Relaxed structures: AuCu4Zn4

In AuCu4Zn4, one Zn atom in 12 was replaced by Ag, In or Hg. All runs used one cell of 27 atoms, in which the atoms and the lattice relaxed.

AuCu4Zn4 (I4/mmm), relaxed in r2SCAN:
{"group": "I4/mmm", "cell": {"a": 7.92, "c": 3.762}, "sites": [["Au", "2a", 0, 0, 0], ["Cu", "8i", 0, 0.3418, 0], ["Zn", "8h", 0.1723, 0.1723, 0.5]]}

AuCu4Zn4 (I4/mmm), relaxed in PBEsol:
{"group": "I4/mmm", "cell": {"a": 7.862, "c": 3.764}, "sites": [["Au", "2a", 0, 0, 0], ["Cu", "8i", 0, 0.3416, 0], ["Zn", "8h", 0.1722, 0.1722, 0.5]]}

Ag substituting for Zn in AuCu4Zn4 (I4/mmm), 1 in 12, relaxed in r2SCAN:
{"group": "Fmm2", "cell": {"a": 11.28, "b": 11.296, "c": 11.248}, "sites": [["Ag", "4a", 0, 0, 0.3243], ["Au", "4a", 0, 0, 0.0037], ["Au", "8c", 0, 0.1715, 0.5023], ["Cu", "8d", 0.1712, 0, 0.8302], ["Cu", "8d", 0.177, 0, 0.1672], ["Cu", "16e", 0.1704, 0.1666, 0.6712], ["Cu", "16e", 0.1725, 0.169, 0.3292], ["Zn", "4a", 0, 0, 0.6713], ["Zn", "8c", 0, 0.1661, 0.8289], ["Zn", "8c", 0, 0.169, 0.172], ["Zn", "8d", 0.1693, 0, 0.4982], ["Zn", "16e", 0.1737, 0.1654, 0.0004]]}

Ag substituting for Zn in AuCu4Zn4 (I4/mmm), 1 in 12, relaxed in PBEsol:
{"group": "Fmm2", "cell": {"a": 11.208, "b": 11.263, "c": 11.189}, "sites": [["Ag", "4a", 0, 0, 0.325], ["Au", "4a", 0, 0, 0.003], ["Au", "8c", 0, 0.1716, 0.5024], ["Cu", "8d", 0.171, 0, 0.8301], ["Cu", "8d", 0.1766, 0, 0.1672], ["Cu", "16e", 0.1703, 0.1666, 0.6711], ["Cu", "16e", 0.1723, 0.1688, 0.3294], ["Zn", "4a", 0, 0, 0.6711], ["Zn", "8c", 0, 0.1662, 0.8287], ["Zn", "8c", 0, 0.1684, 0.1721], ["Zn", "8d", 0.1691, 0, 0.4982], ["Zn", "16e", 0.1736, 0.1654, 0.0004]]}

Ag substituting for Zn in AuCu4Zn4 (I4/mmm), 1 in 12, relaxed in HSE06:
{"group": "Fmm2", "cell": {"a": 11.347, "b": 11.538, "c": 11.383}, "sites": [["Ag", "4a", 0, 0, 0.3252], ["Au", "4a", 0, 0, 0.0039], ["Au", "8d", 0.1719, 0, 0.5023], ["Cu", "8c", 0, 0.1707, 0.8306], ["Cu", "8c", 0, 0.1761, 0.1673], ["Cu", "16e", 0.1665, 0.1699, 0.6706], ["Cu", "16e", 0.1689, 0.172, 0.3297], ["Zn", "4a", 0, 0, 0.6697], ["Zn", "8c", 0, 0.168, 0.4975], ["Zn", "8d", 0.1658, 0, 0.8298], ["Zn", "8d", 0.1683, 0, 0.1716], ["Zn", "16e", 0.1654, 0.1728, 0.0005]]}

In substituting for Zn in AuCu4Zn4 (I4/mmm), 1 in 12, relaxed in r2SCAN:
{"group": "Fmm2", "cell": {"a": 11.003, "b": 11.502, "c": 11.455}, "sites": [["Au", "4a", 0, 0, 0.0003], ["Au", "8c", 0, 0.1689, 0.4975], ["Cu", "8d", 0.1716, 0, 0.1704], ["Cu", "8d", 0.1748, 0, 0.8329], ["Cu", "16e", 0.1709, 0.1663, 0.3286], ["Cu", "16e", 0.1729, 0.17, 0.6711], ["In", "4a", 0, 0, 0.6735], ["Zn", "4a", 0, 0, 0.3262], ["Zn", "8c", 0, 0.1659, 0.1716], ["Zn", "8c", 0, 0.1725, 0.8324], ["Zn", "8d", 0.1743, 0, 0.4945], ["Zn", "16e", 0.173, 0.1665, 0.0006]]}

In substituting for Zn in AuCu4Zn4 (I4/mmm), 1 in 12, relaxed in PBEsol:
{"group": "Fmm2", "cell": {"a": 10.966, "b": 11.438, "c": 11.391}, "sites": [["Au", "4a", 0, 0, 0.0001], ["Au", "8c", 0, 0.1688, 0.4976], ["Cu", "8d", 0.1714, 0, 0.1702], ["Cu", "8d", 0.1746, 0, 0.8329], ["Cu", "16e", 0.1707, 0.1663, 0.3287], ["Cu", "16e", 0.1727, 0.1699, 0.671], ["In", "4a", 0, 0, 0.6735], ["Zn", "4a", 0, 0, 0.3265], ["Zn", "8c", 0, 0.166, 0.1714], ["Zn", "8c", 0, 0.1723, 0.8325], ["Zn", "8d", 0.1741, 0, 0.4947], ["Zn", "16e", 0.1729, 0.1664, 0.0006]]}

In substituting for Zn in AuCu4Zn4 (I4/mmm), 1 in 12, relaxed in HSE06:
{"group": "Fmm2", "cell": {"a": 11.176, "b": 11.691, "c": 11.528}, "sites": [["Au", "4a", 0, 0, 0.0014], ["Au", "8c", 0, 0.1688, 0.4972], ["Cu", "8d", 0.1714, 0, 0.1702], ["Cu", "8d", 0.1735, 0, 0.8334], ["Cu", "16e", 0.1706, 0.1663, 0.329], ["Cu", "16e", 0.1721, 0.1698, 0.6706], ["In", "4a", 0, 0, 0.6728], ["Zn", "4a", 0, 0, 0.3269], ["Zn", "8c", 0, 0.1663, 0.1709], ["Zn", "8c", 0, 0.172, 0.8331], ["Zn", "8d", 0.1734, 0, 0.4943], ["Zn", "16e", 0.172, 0.1665, 0.0007]]}

Hg substituting for Zn in AuCu4Zn4 (I4/mmm), 1 in 12, relaxed in r2SCAN:
{"group": "Fmm2", "cell": {"a": 11.007, "b": 11.521, "c": 11.421}, "sites": [["Au", "4a", 0, 0, 0.999], ["Au", "8c", 0, 0.1716, 0.4964], ["Cu", "8d", 0.1714, 0, 0.17], ["Cu", "8d", 0.178, 0, 0.8348], ["Cu", "16e", 0.1706, 0.1667, 0.3281], ["Cu", "16e", 0.173, 0.1704, 0.6705], ["Hg", "4a", 0, 0, 0.6773], ["Zn", "4a", 0, 0, 0.3268], ["Zn", "8c", 0, 0.1657, 0.1711], ["Zn", "8c", 0, 0.1715, 0.8308], ["Zn", "8d", 0.1705, 0, 0.4982], ["Zn", "16e", 0.1739, 0.1654, 0]]}

Hg substituting for Zn in AuCu4Zn4 (I4/mmm), 1 in 12, relaxed in PBEsol:
{"group": "Fmm2", "cell": {"a": 10.944, "b": 11.458, "c": 11.375}, "sites": [["Au", "4a", 0, 0, 0.9992], ["Au", "8c", 0, 0.1715, 0.4966], ["Cu", "8d", 0.1713, 0, 0.17], ["Cu", "8d", 0.1774, 0, 0.8346], ["Cu", "16e", 0.1704, 0.1667, 0.3282], ["Cu", "16e", 0.1727, 0.1703, 0.6704], ["Hg", "4a", 0, 0, 0.6765], ["Zn", "4a", 0, 0, 0.3271], ["Zn", "8c", 0, 0.1658, 0.171], ["Zn", "8c", 0, 0.1711, 0.8309], ["Zn", "8d", 0.1705, 0, 0.4981], ["Zn", "16e", 0.1738, 0.1655, 0]]}

Hg substituting for Zn in AuCu4Zn4 (I4/mmm), 1 in 12, relaxed in HSE06:
{"group": "Fmm2", "cell": {"a": 11.25, "b": 11.552, "c": 11.579}, "sites": [["Au", "4a", 0, 0, 0.0004], ["Au", "8c", 0, 0.1718, 0.5037], ["Cu", "8d", 0.1709, 0, 0.8301], ["Cu", "8d", 0.1764, 0, 0.1654], ["Cu", "16e", 0.1701, 0.1666, 0.6712], ["Cu", "16e", 0.1725, 0.1701, 0.3299], ["Hg", "4a", 0, 0, 0.3241], ["Zn", "4a", 0, 0, 0.672], ["Zn", "8c", 0, 0.1659, 0.8297], ["Zn", "8c", 0, 0.1705, 0.1685], ["Zn", "8d", 0.1695, 0, 0.5021], ["Zn", "16e", 0.1728, 0.1655, 0]]}
